Computed properties of Sr3Y2Pt4 (C2/m)

Sr3Y2Pt4 was derived from Ca5Pt4 (C2/m) by replacing Ca by Y, then replacing 60% of the Y by Sr in an ordered pattern.

VASP relaxed the cell in r2SCAN, with PBE PAW potentials (Sr_sv, Y_sv, Pt), a 450 eV cutoff, Gaussian smearing of 0.1 eV. A copy was also relaxed with PBEsol (GPAW) and the machine-learned potential PET-OMAD-S.

Computing times, on virtual CPUs of a shared Intel Xeon server
Method | k-points | One run
r2SCAN (VASP) | 9×9×3 | not given
r2SCAN (GPAW) | 9×9×3 | 9.1 min on 8 CPUs
PBEsol (GPAW) | 9×9×3 | 2.5 min on 8 CPUs
PET-OMAD-S | n/a | under 1 s on 1 CPU
One run is the wall time to compute the 9-atom cell from scratch, at fixed geometry with those k-points, plus any analysis of its bands, orbitals and charges, which differs between methods.

The density of states is a broadened average over interpolated bands, and can be 20% or more from the value at the Fermi level itself.

{"space_group": "C2/m (No. 12)", "abc_angstrom": [10.651, 3.97, 12.142], "angles": [90, 105.09, 90], "sites": [["Sr", "2a", 0, 0, 0], ["Sr", "4i", 0.1182, 0, 0.4019], ["Y", "4i", 0.2043, 0, 0.7805], ["Pt", "4i", 0.3953, 0, 0.3885], ["Pt", "4i", 0.5069, 0, 0.2]]}

Property | Method and value
Formation energy (eV/atom) | r2SCAN gives −0.908, PBEsol gives −0.749, PET-OMAD-S gives −0.762
Volume per atom (Å³) | r2SCAN gives 27.54, PBEsol gives 26.57, PET-OMAD-S gives 26.41
Bulk modulus (GPa) | PET-OMAD-S gives 53
Density of states within 0.4 eV of E_F (states/eV per atom) | r2SCAN gives 0.54, PBEsol gives 0.57

It has no band gap in r2SCAN.

At 0 K, PET-OMAD-S finds no imaginary vibration in a supercell of 36 atoms.